Orthorhombic In2Al2As2BiSb from first principles

This crystal was built from InAlPSb (Pmm2; itself made from InP by substitution) by replacing P by As, then making a 1 + 1 superlattice of Sb and Bi (100) planes ({100} on the underlying tetragonal axes).

Method
GPAW relaxed the cell in PBEsol, with GPAW's PBE PAW data sets, plane waves to 550 eV, Gaussian smearing of 0.02 eV. That geometry also served for rSCAN (VASP). A copy was also relaxed with the machine-learned potential PET-OMAD-S.

Computing times, on virtual CPUs of a shared server
Method | k-points | One run
PBEsol (GPAW) | 6×4×3 | 1.9 min on 2 CPUs
rSCAN (VASP) | 6×4×3 | not given
PBE0 (VASP) | 3×3×2 | not given
PET-OMAD-S | n/a | under 1 s on 1 CPU
One run is the wall time to compute the 8-atom cell from scratch, at fixed geometry with those k-points, plus any analysis of its bands, orbitals and charges, which differs between methods.

Spin-orbit coupling is left out of the properties listed below, though the crystal holds Bi. A review of the runs doubts the band gap from PBE0 (VASP), as the step to a band edge, which was taken from another method's bands, may not hold here. A review of the runs doubts the band gap from PBE0 (VASP), as the run may have ended in a false, metastable or unconverged electronic or spin state.

Properties
Property | Method and value
Band gap (eV) | PBEsol gives 0.00, rSCAN gives 0.15
Formation energy (eV/atom) | PBEsol gives −0.120, PET-OMAD-S gives −0.118
Volume per atom (Å³) | PBEsol gives 29.02, PET-OMAD-S gives 29.09
Bulk modulus (GPa) | PET-OMAD-S gives 50

It has no band gap in PBEsol.

Stability
At 0 K, PBEsol finds no imaginary vibration at the zone centre.

Structure
The crystal is orthorhombic (Pmm2). Its primitive cell in JSON:
{"lattice_angstrom": [[0.0, -4.3757, 0.0], [-6.1477, 0.0, 0.0], [0.0, 0.0, -8.6315]], "species": ["Al", "Al", "As", "As", "In", "In", "Bi", "Sb"], "fractional": [[0.5, 0.5268, 0.75], [0.5, 0.5139, 0.25], [0.5, 0.7328, 0.0029], [0.5, 0.7328, 0.4971], [0.0, 0.9778, 0.005], [0.0, 0.9778, 0.495], [0.0, 0.2684, 0.75], [0.0, 0.2697, 0.25]]}